Relaxed structures: BaCaHfZrO6

Hydrostatic pressure was applied to BaCaHfZrO6. The atoms and the lattice relaxed at each pressure.

BaCaHfZrO6 (Pmmm), at 3 GPa, relaxed in PBEsol (VASP):
{"group": "Pmmm", "cell": {"a": 4.1, "b": 5.804, "c": 5.809}, "sites": [["Ba", "1c", 0, 0, 0.5], ["Ca", "1e", 0, 0.5, 0], ["Hf", "1b", 0.5, 0, 0], ["O", "1a", 0, 0, 0], ["O", "1g", 0, 0.5, 0.5], ["O", "4v", 0.5, 0.2535, 0.244], ["Zr", "1h", 0.5, 0.5, 0.5]]}

BaCaHfZrO6 (Pmmm), at 6 GPa, relaxed in PBEsol (VASP):
{"group": "Pmmm", "cell": {"a": 4.078, "b": 5.773, "c": 5.779}, "sites": [["Ba", "1c", 0, 0, 0.5], ["Ca", "1e", 0, 0.5, 0], ["Hf", "1b", 0.5, 0, 0], ["O", "1a", 0, 0, 0], ["O", "1g", 0, 0.5, 0.5], ["O", "4v", 0.5, 0.2538, 0.2438], ["Zr", "1h", 0.5, 0.5, 0.5]]}

BaCaHfZrO6 (Pmmm), at 9 GPa, relaxed in PBEsol (VASP):
{"group": "Pmmm", "cell": {"a": 4.058, "b": 5.744, "c": 5.75}, "sites": [["Ba", "1c", 0, 0, 0.5], ["Ca", "1e", 0, 0.5, 0], ["Hf", "1b", 0.5, 0, 0], ["O", "1a", 0, 0, 0], ["O", "1g", 0, 0.5, 0.5], ["O", "4v", 0.5, 0.2542, 0.2435], ["Zr", "1h", 0.5, 0.5, 0.5]]}
